Relaxed structures: Sc4As3S

Biaxial strain was applied to Sc4As3S in the (001) plane. Positive strain is tensile. Indices refer to the conventional cell of the ordered crystal (Cmmm). On the cubic axes of the simpler crystal in which S and As aren't told apart, (001) is of the type {110}. The atoms and the rest of the lattice relaxed, so that the only stress is the imposed one.

Sc4As3S (Cmmm), relaxed in LDA (VASP):
{"group": "Cmmm", "cell": {"a": 7.507, "b": 10.605, "c": 3.75}, "sites": [["As", "2c", 0, 0.5, 0.5], ["As", "4e", 0.25, 0.25, 0], ["S", "2d", 0, 0, 0.5], ["Sc", "4g", 0.2481, 0, 0], ["Sc", "4j", 0, 0.2486, 0.5]]}

Sc4As3S (Cmmm), relaxed in r2SCAN+SOC (our DFT code):
{"group": "Cmmm", "cell": {"a": 7.659, "b": 10.82, "c": 3.828}, "sites": [["As", "2c", 0, 0.5, 0.5], ["As", "4e", 0.25, 0.25, 0], ["S", "2d", 0, 0, 0.5], ["Sc", "4g", 0.2495, 0.5, 0], ["Sc", "4j", 0, 0.2498, 0.5]]}

Sc4As3S (Cmmm), -2% biaxial strain in the (001) plane, relaxed in r2SCAN (our DFT code):
{"group": "Cmmm", "cell": {"a": 7.506, "b": 10.604, "c": 3.874}, "sites": [["As", "2c", 0, 0.5, 0.5], ["As", "4e", 0.25, 0.25, 0], ["S", "2d", 0, 0, 0.5], ["Sc", "4g", 0.2495, 0.5, 0], ["Sc", "4j", 0, 0.2488, 0.5]]}

Sc4As3S (Cmmm), -2% biaxial strain in the (001) plane, relaxed in PBEsol (our DFT code):
{"group": "Cmmm", "cell": {"a": 7.418, "b": 10.48, "c": 3.831}, "sites": [["As", "2c", 0, 0.5, 0.5], ["As", "4e", 0.25, 0.25, 0], ["S", "2d", 0, 0, 0.5], ["Sc", "4g", 0.2486, 0, 0], ["Sc", "4j", 0, 0.248, 0.5]]}

Sc4As3S (Cmmm), -2% biaxial strain in the (001) plane, relaxed in LDA (VASP):
{"group": "Cmmm", "cell": {"a": 7.357, "b": 10.393, "c": 3.798}, "sites": [["As", "2c", 0, 0.5, 0.5], ["As", "4e", 0.25, 0.25, 0], ["S", "2d", 0, 0, 0.5], ["Sc", "4g", 0.248, 0, 0], ["Sc", "4j", 0, 0.2478, 0.5]]}

Sc4As3S (Cmmm), -2% biaxial strain in the (001) plane, relaxed in r2SCAN+SOC (our DFT code):
{"group": "Cmmm", "cell": {"a": 7.506, "b": 10.604, "c": 3.874}, "sites": [["As", "2c", 0, 0.5, 0.5], ["As", "4e", 0.25, 0.25, 0], ["S", "2d", 0, 0, 0.5], ["Sc", "4g", 0.2495, 0.5, 0], ["Sc", "4j", 0, 0.2488, 0.5]]}

Sc4As3S (Cmmm), -2% biaxial strain in the (001) plane, relaxed in HSE06 (our DFT code):
{"group": "Cmmm", "cell": {"a": 7.482, "b": 10.592, "c": 3.867}, "sites": [["As", "2c", 0, 0.5, 0.5], ["As", "4e", 0.25, 0.25, 0], ["S", "2d", 0, 0, 0.5], ["Sc", "4g", 0.2494, 0.5, 0], ["Sc", "4j", 0, 0.2488, 0.5]]}

Sc4As3S (Cmmm), -2% biaxial strain in the (001) plane, relaxed in HISS (our DFT code):
{"group": "Cmmm", "cell": {"a": 7.475, "b": 10.581, "c": 3.862}, "sites": [["As", "2c", 0, 0.5, 0.5], ["As", "4e", 0.25, 0.25, 0], ["S", "2d", 0, 0, 0.5], ["Sc", "4g", 0.2488, 0.5, 0], ["Sc", "4j", 0, 0.2492, 0.5]]}

Sc4As3S (Cmmm), -1% biaxial strain in the (001) plane, relaxed in r2SCAN (our DFT code):
{"group": "Cmmm", "cell": {"a": 7.583, "b": 10.712, "c": 3.85}, "sites": [["As", "2c", 0, 0.5, 0.5], ["As", "4e", 0.25, 0.25, 0], ["S", "2d", 0, 0, 0.5], ["Sc", "4g", 0.2495, 0.5, 0], ["Sc", "4j", 0, 0.2493, 0.5]]}

Sc4As3S (Cmmm), -1% biaxial strain in the (001) plane, relaxed in PBEsol (our DFT code):
{"group": "Cmmm", "cell": {"a": 7.494, "b": 10.587, "c": 3.806}, "sites": [["As", "2c", 0, 0.5, 0.5], ["As", "4e", 0.25, 0.25, 0], ["S", "2d", 0, 0, 0.5], ["Sc", "4g", 0.2486, 0, 0], ["Sc", "4j", 0, 0.2484, 0.5]]}

Sc4As3S (Cmmm), -1% biaxial strain in the (001) plane, relaxed in LDA (VASP):
{"group": "Cmmm", "cell": {"a": 7.432, "b": 10.499, "c": 3.773}, "sites": [["As", "2c", 0, 0.5, 0.5], ["As", "4e", 0.25, 0.25, 0], ["S", "2d", 0, 0, 0.5], ["Sc", "4g", 0.248, 0, 0], ["Sc", "4j", 0, 0.2482, 0.5]]}

Sc4As3S (Cmmm), -1% biaxial strain in the (001) plane, relaxed in r2SCAN+SOC (our DFT code):
{"group": "Cmmm", "cell": {"a": 7.582, "b": 10.712, "c": 3.85}, "sites": [["As", "2c", 0, 0.5, 0.5], ["As", "4e", 0.25, 0.25, 0], ["S", "2d", 0, 0, 0.5], ["Sc", "4g", 0.2495, 0.5, 0], ["Sc", "4j", 0, 0.2493, 0.5]]}

Sc4As3S (Cmmm), -1% biaxial strain in the (001) plane, relaxed in HSE06 (our DFT code):
{"group": "Cmmm", "cell": {"a": 7.559, "b": 10.7, "c": 3.843}, "sites": [["As", "2c", 0, 0.5, 0.5], ["As", "4e", 0.25, 0.25, 0], ["S", "2d", 0, 0, 0.5], ["Sc", "4g", 0.2494, 0.5, 0], ["Sc", "4j", 0, 0.2493, 0.5]]}

Sc4As3S (Cmmm), -1% biaxial strain in the (001) plane, relaxed in HISS (our DFT code):
{"group": "Cmmm", "cell": {"a": 7.552, "b": 10.689, "c": 3.839}, "sites": [["As", "2c", 0, 0.5, 0.5], ["As", "4e", 0.25, 0.25, 0], ["S", "2d", 0, 0, 0.5], ["Sc", "4g", 0.2487, 0.5, 0], ["Sc", "4j", 0, 0.2497, 0.5]]}

Sc4As3S (Cmmm), +1% biaxial strain in the (001) plane, relaxed in r2SCAN (our DFT code):
{"group": "Cmmm", "cell": {"a": 7.736, "b": 10.929, "c": 3.806}, "sites": [["As", "2c", 0, 0.5, 0.5], ["As", "4e", 0.25, 0.25, 0], ["S", "2d", 0, 0, 0.5], ["Sc", "4g", 0.2494, 0.5, 0], ["Sc", "4j", 0, 0.2503, 0.5]]}

Sc4As3S (Cmmm), +1% biaxial strain in the (001) plane, relaxed in PBEsol (our DFT code):
{"group": "Cmmm", "cell": {"a": 7.645, "b": 10.801, "c": 3.758}, "sites": [["As", "2c", 0, 0.5, 0.5], ["As", "4e", 0.25, 0.25, 0], ["S", "2d", 0, 0, 0.5], ["Sc", "4g", 0.2487, 0, 0], ["Sc", "4j", 0, 0.2494, 0.5]]}

Sc4As3S (Cmmm), +1% biaxial strain in the (001) plane, relaxed in LDA (VASP):
{"group": "Cmmm", "cell": {"a": 7.583, "b": 10.712, "c": 3.726}, "sites": [["As", "2c", 0, 0.5, 0.5], ["As", "4e", 0.25, 0.25, 0], ["S", "2d", 0, 0, 0.5], ["Sc", "4g", 0.2481, 0, 0], ["Sc", "4j", 0, 0.2491, 0.5]]}

Sc4As3S (Cmmm), +1% biaxial strain in the (001) plane, relaxed in r2SCAN+SOC (our DFT code):
{"group": "Cmmm", "cell": {"a": 7.736, "b": 10.929, "c": 3.805}, "sites": [["As", "2c", 0, 0.5, 0.5], ["As", "4e", 0.25, 0.25, 0], ["S", "2d", 0, 0, 0.5], ["Sc", "4g", 0.2494, 0.5, 0], ["Sc", "4j", 0, 0.2503, 0.5]]}

Sc4As3S (Cmmm), +1% biaxial strain in the (001) plane, relaxed in HSE06 (our DFT code):
{"group": "Cmmm", "cell": {"a": 7.711, "b": 10.916, "c": 3.798}, "sites": [["As", "2c", 0, 0.5, 0.5], ["As", "4e", 0.25, 0.25, 0], ["S", "2d", 0, 0, 0.5], ["Sc", "4g", 0.2494, 0.5, 0], ["Sc", "4j", 0, 0.2504, 0.5]]}

Sc4As3S (Cmmm), +1% biaxial strain in the (001) plane, relaxed in HISS (our DFT code):
{"group": "Cmmm", "cell": {"a": 7.704, "b": 10.905, "c": 3.796}, "sites": [["As", "2c", 0, 0.5, 0.5], ["As", "4e", 0.25, 0.25, 0], ["S", "2d", 0, 0, 0.5], ["Sc", "4g", 0.2487, 0.5, 0], ["Sc", "4j", 0, 0.2508, 0.5]]}

Sc4As3S (Cmmm), +2% biaxial strain in the (001) plane, relaxed in r2SCAN (our DFT code):
{"group": "Cmmm", "cell": {"a": 7.812, "b": 11.037, "c": 3.784}, "sites": [["As", "2c", 0, 0.5, 0.5], ["As", "4e", 0.25, 0.25, 0], ["S", "2d", 0, 0, 0.5], ["Sc", "4g", 0.2495, 0.5, 0], ["Sc", "4j", 0, 0.2509, 0.5]]}

Sc4As3S (Cmmm), +2% biaxial strain in the (001) plane, relaxed in PBEsol (our DFT code):
{"group": "Cmmm", "cell": {"a": 7.721, "b": 10.908, "c": 3.736}, "sites": [["As", "2c", 0, 0.5, 0.5], ["As", "4e", 0.25, 0.25, 0], ["S", "2d", 0, 0, 0.5], ["Sc", "4g", 0.2486, 0, 0], ["Sc", "4j", 0, 0.25, 0.5]]}

Sc4As3S (Cmmm), +2% biaxial strain in the (001) plane, relaxed in LDA (VASP):
{"group": "Cmmm", "cell": {"a": 7.658, "b": 10.818, "c": 3.704}, "sites": [["As", "2c", 0, 0.5, 0.5], ["As", "4e", 0.25, 0.25, 0], ["S", "2d", 0, 0, 0.5], ["Sc", "4g", 0.2481, 0, 0], ["Sc", "4j", 0, 0.2496, 0.5]]}

Sc4As3S (Cmmm), +2% biaxial strain in the (001) plane, relaxed in r2SCAN+SOC (our DFT code):
{"group": "Cmmm", "cell": {"a": 7.812, "b": 11.037, "c": 3.784}, "sites": [["As", "2c", 0, 0.5, 0.5], ["As", "4e", 0.25, 0.25, 0], ["S", "2d", 0, 0, 0.5], ["Sc", "4g", 0.2495, 0.5, 0], ["Sc", "4j", 0, 0.2509, 0.5]]}

Sc4As3S (Cmmm), +2% biaxial strain in the (001) plane, relaxed in HSE06 (our DFT code):
{"group": "Cmmm", "cell": {"a": 7.788, "b": 11.024, "c": 3.777}, "sites": [["As", "2c", 0, 0.5, 0.5], ["As", "4e", 0.25, 0.25, 0], ["S", "2d", 0, 0, 0.5], ["Sc", "4g", 0.2494, 0.5, 0], ["Sc", "4j", 0, 0.251, 0.5]]}

Sc4As3S (Cmmm), +2% biaxial strain in the (001) plane, relaxed in HISS (our DFT code):
{"group": "Cmmm", "cell": {"a": 7.78, "b": 11.013, "c": 3.775}, "sites": [["As", "2c", 0, 0.5, 0.5], ["As", "4e", 0.25, 0.25, 0], ["S", "2d", 0, 0, 0.5], ["Sc", "4g", 0.2487, 0.5, 0], ["Sc", "4j", 0, 0.2514, 0.5]]}

Sc4As3S (Cmmm), +2% biaxial strain in the (001) plane, other dimensions held, relaxed in r2SCAN (our DFT code):
{"group": "Cmmm", "cell": {"a": 7.812, "b": 11.037, "c": 3.828}, "sites": [["As", "2c", 0, 0.5, 0.5], ["As", "4e", 0.25, 0.25, 0], ["S", "2d", 0, 0, 0.5], ["Sc", "4g", 0.2489, 0.5, 0], ["Sc", "4j", 0, 0.2507, 0.5]]}

Sc4As3S (Cmmm), +2% biaxial strain in the (001) plane, other dimensions held, relaxed in PBEsol (our DFT code):
{"group": "Cmmm", "cell": {"a": 7.721, "b": 10.908, "c": 3.782}, "sites": [["As", "2c", 0, 0.5, 0.5], ["As", "4e", 0.25, 0.25, 0], ["S", "2d", 0, 0, 0.5], ["Sc", "4g", 0.2492, 0, 0], ["Sc", "4j", 0, 0.2498, 0.5]]}

Sc4As3S (Cmmm), +2% biaxial strain in the (001) plane, other dimensions held, relaxed in LDA (VASP):
{"group": "Cmmm", "cell": {"a": 7.658, "b": 10.818, "c": 3.75}, "sites": [["As", "2c", 0, 0.5, 0.5], ["As", "4e", 0.25, 0.25, 0], ["S", "2d", 0, 0, 0.5], ["Sc", "4g", 0.2485, 0, 0], ["Sc", "4j", 0, 0.2495, 0.5]]}

Sc4As3S (Cmmm), +2% biaxial strain in the (001) plane, other dimensions held, relaxed in r2SCAN+SOC (our DFT code):
{"group": "Cmmm", "cell": {"a": 7.812, "b": 11.037, "c": 3.828}, "sites": [["As", "2c", 0, 0.5, 0.5], ["As", "4e", 0.25, 0.25, 0], ["S", "2d", 0, 0, 0.5], ["Sc", "4g", 0.2489, 0.5, 0], ["Sc", "4j", 0, 0.2507, 0.5]]}

Sc4As3S (Cmmm), +2% biaxial strain in the (001) plane, other dimensions held, relaxed in HSE06 (our DFT code):
{"group": "Cmmm", "cell": {"a": 7.788, "b": 11.024, "c": 3.82}, "sites": [["As", "2c", 0, 0.5, 0.5], ["As", "4e", 0.25, 0.25, 0], ["S", "2d", 0, 0, 0.5], ["Sc", "4g", 0.2489, 0.5, 0], ["Sc", "4j", 0, 0.2508, 0.5]]}

Sc4As3S (Cmmm), +2% biaxial strain in the (001) plane, other dimensions held, relaxed in HISS (our DFT code):
{"group": "Cmmm", "cell": {"a": 7.78, "b": 11.013, "c": 3.817}, "sites": [["As", "2c", 0, 0.5, 0.5], ["As", "4e", 0.25, 0.25, 0], ["S", "2d", 0, 0, 0.5], ["Sc", "4g", 0.2482, 0.5, 0], ["Sc", "4j", 0, 0.2512, 0.5]]}
